Relaxed structures: HfNb2Ga2

Films of HfNb2Ga2 with (100) faces were cut to different thicknesses. Each has the bulk's composition, and bare surfaces. Indices refer to the conventional cell of the ordered crystal (P4/mbm). The in-plane lattice was held at the bulk's, and all atoms relaxed.

HfNb2Ga2 (P4/mbm), relaxed in PBEsol:
{"group": "P4/mbm", "cell": {"a": 7.019, "c": 3.46}, "sites": [["Ga", "4g", 0.1243, 0.3757, 0], ["Hf", "2a", 0, 0, 0], ["Nb", "4h", 0.1746, 0.6746, 0.5]]}

HfNb2Ga2 (P4/mbm), relaxed in r2SCAN+SOC:
{"group": "P4/mbm", "cell": {"a": 7.063, "c": 3.488}, "sites": [["Ga", "4g", 0.1243, 0.3757, 0], ["Hf", "2a", 0, 0, 0], ["Nb", "4h", 0.1743, 0.6743, 0.5]]}

The (100) surface of HfNb2Ga2 (P4/mbm), 7.0 Å film, relaxed in r2SCAN:
10
Lattice="7.0652 0 0 0 3.4876 0 0 0 18.9606" pbc="T T F"
Nb 5.815 1.744 6.718
Ga 0.814 0 6.752
Hf 3.634 0 7.664
Ga 6.2 0 8.699
Nb 1.2 1.744 8.91
Nb 4.733 1.744 10.051
Ga 2.667 0 10.262
Hf 0.101 0 11.297
Ga 4.346 0 12.209
Nb 2.282 1.744 12.242

The (100) surface of HfNb2Ga2 (P4/mbm), 7.0 Å film, relaxed in PBEsol:
10
Lattice="7.0188 0 0 0 3.4603 0 0 0 18.9606" pbc="T T F"
Ga 0.811 0 6.739
Nb 5.746 1.73 6.741
Hf 3.604 0 7.691
Ga 6.173 0 8.696
Nb 1.214 1.73 8.909
Nb 4.724 1.73 10.052
Ga 2.663 0 10.265
Hf 0.095 0 11.27
Ga 4.32 0 12.222
Nb 2.236 1.73 12.22

The (100) surface of HfNb2Ga2 (P4/mbm), 10.5 Å film, relaxed in r2SCAN:
15
Lattice="7.0652 0 0 0 3.4876 0 0 0 22.4701" pbc="T T F"
Ga 0.77 0 6.727
Nb 5.761 1.744 6.688
Hf 3.578 0 7.679
Ga 6.187 0 8.65
Nb 1.221 1.744 8.883
Nb 4.737 1.744 10.013
Ga 2.638 0 10.337
Hf 0 0 11.235
Ga 4.427 0 12.133
Nb 2.328 1.744 12.457
Nb 5.844 1.744 13.587
Ga 0.878 0 13.821
Hf 3.487 0 14.792
Ga 6.295 0 15.743
Nb 1.304 1.744 15.782

The (100) surface of HfNb2Ga2 (P4/mbm), 10.5 Å film, relaxed in PBEsol:
15
Lattice="7.0188 0 0 0 3.4603 0 0 0 22.4701" pbc="T T F"
Ga 0.757 0 6.727
Nb 5.686 1.73 6.726
Hf 3.54 0 7.708
Ga 6.15 0 8.665
Nb 1.221 1.73 8.893
Nb 4.708 1.73 10.022
Ga 2.619 0 10.345
Hf 0 0 11.235
Ga 4.399 0 12.125
Nb 2.31 1.73 12.449
Nb 5.798 1.73 13.577
Ga 0.869 0 13.805
Hf 3.479 0 14.762
Ga 6.262 0 15.743
Nb 1.332 1.73 15.744

The (100) surface of HfNb2Ga2 (P4/mbm), 14.0 Å film, relaxed in r2SCAN:
20
Lattice="7.0652 0 0 0 3.4876 0 0 0 25.9796" pbc="T T F"
Ga 0.788 0 6.717
Nb 5.781 1.744 6.678
Hf 3.599 0 7.671
Ga 6.21 0 8.643
Nb 1.235 1.744 8.877
Nb 4.754 1.744 9.991
Ga 2.652 0 10.325
Hf 0.027 0 11.244
Ga 4.43 0 12.092
Nb 2.318 1.744 12.446
Nb 5.851 1.744 13.534
Ga 0.897 0 13.888
Hf 3.56 0 14.736
Ga 6.184 0 15.654
Nb 1.222 1.744 15.989
Nb 4.767 1.744 17.102
Ga 2.677 0 17.336
Hf 0.066 0 18.309
Ga 4.32 0 19.263
Nb 2.248 1.744 19.301

The (100) surface of HfNb2Ga2 (P4/mbm), 14.0 Å film, relaxed in PBEsol:
20
Lattice="7.0188 0 0 0 3.4603 0 0 0 25.9796" pbc="T T F"
Ga 0.779 0 6.728
Nb 5.707 1.73 6.728
Hf 3.564 0 7.711
Ga 6.178 0 8.671
Nb 1.239 1.73 8.902
Nb 4.73 1.73 10.01
Ga 2.639 0 10.345
Hf 0.034 0 11.254
Ga 4.407 0 12.098
Nb 2.306 1.73 12.449
Nb 5.815 1.73 13.531
Ga 0.898 0 13.881
Hf 3.544 0 14.726
Ga 6.149 0 15.635
Nb 1.221 1.73 15.97
Nb 4.749 1.73 17.077
Ga 2.668 0 17.309
Hf 0.055 0 18.269
Ga 4.288 0 19.252
Nb 2.198 1.73 19.251

The (100) surface of HfNb2Ga2 (P4/mbm), 17.5 Å film, relaxed in r2SCAN:
25
Lattice="7.0652 0 0 0 3.4876 0 0 0 29.4891" pbc="T T F"
Ga 0.766 0 6.705
Nb 5.758 1.744 6.672
Hf 3.576 0 7.66
Ga 6.189 0 8.635
Nb 1.215 1.744 8.863
Nb 4.731 1.744 9.979
Ga 2.629 0 10.313
Hf 0.005 0 11.234
Ga 4.404 0 12.085
Nb 2.298 1.744 12.436
Nb 5.831 1.744 13.512
Ga 0.883 0 13.875
Hf 3.533 0 14.745
Ga 6.183 0 15.615
Nb 1.235 1.744 15.977
Nb 4.767 1.744 17.053
Ga 2.662 0 17.404
Hf 7.06 0 18.255
Ga 4.436 0 19.176
Nb 2.335 1.744 19.51
Nb 5.85 1.744 20.626
Ga 0.877 0 20.854
Hf 3.489 0 21.829
Ga 6.299 0 22.784
Nb 1.307 1.744 22.817

The (100) surface of HfNb2Ga2 (P4/mbm), 17.5 Å film, relaxed in PBEsol:
25
Lattice="7.0188 0 0 0 3.4603 0 0 0 29.4891" pbc="T T F"
Ga 0.752 0 6.728
Nb 5.68 1.73 6.733
Hf 3.536 0 7.709
Ga 6.15 0 8.674
Nb 1.213 1.73 8.901
Nb 4.7 1.73 10.009
Ga 2.611 0 10.344
Hf 0.005 0 11.255
Ga 4.375 0 12.103
Nb 2.28 1.73 12.451
Nb 5.789 1.73 13.52
Ga 0.876 0 13.879
Hf 3.509 0 14.745
Ga 6.142 0 15.61
Nb 1.23 1.73 15.969
Nb 4.739 1.73 17.038
Ga 2.644 0 17.386
Hf 7.014 0 18.234
Ga 4.408 0 19.145
Nb 2.318 1.73 19.48
Nb 5.806 1.73 20.589
Ga 0.869 0 20.815
Hf 3.483 0 21.78
Ga 6.267 0 22.761
Nb 1.338 1.73 22.756

The (100) surface of HfNb2Ga2 (P4/mbm), 17.5 Å film, relaxed in r2SCAN+SOC:
25
Lattice="7.0626 0 0 0 3.4878 0 0 0 29.4891" pbc="T T F"
Ga 0.767 0 6.708
Nb 5.757 1.744 6.674
Hf 3.575 0 7.663
Ga 6.187 0 8.637
Nb 1.215 1.744 8.865
Nb 4.729 1.744 9.981
Ga 2.628 0 10.315
Hf 0.005 0 11.235
Ga 4.402 0 12.087
Nb 2.297 1.744 12.437
Nb 5.829 1.744 13.513
Ga 0.883 0 13.874
Hf 3.531 0 14.745
Ga 6.18 0 15.615
Nb 1.234 1.744 15.977
Nb 4.765 1.744 17.052
Ga 2.66 0 17.402
Hf 7.058 0 18.254
Ga 4.434 0 19.174
Nb 2.333 1.744 19.508
Nb 5.848 1.744 20.624
Ga 0.876 0 20.852
Hf 3.488 0 21.826
Ga 6.295 0 22.781
Nb 1.306 1.744 22.815
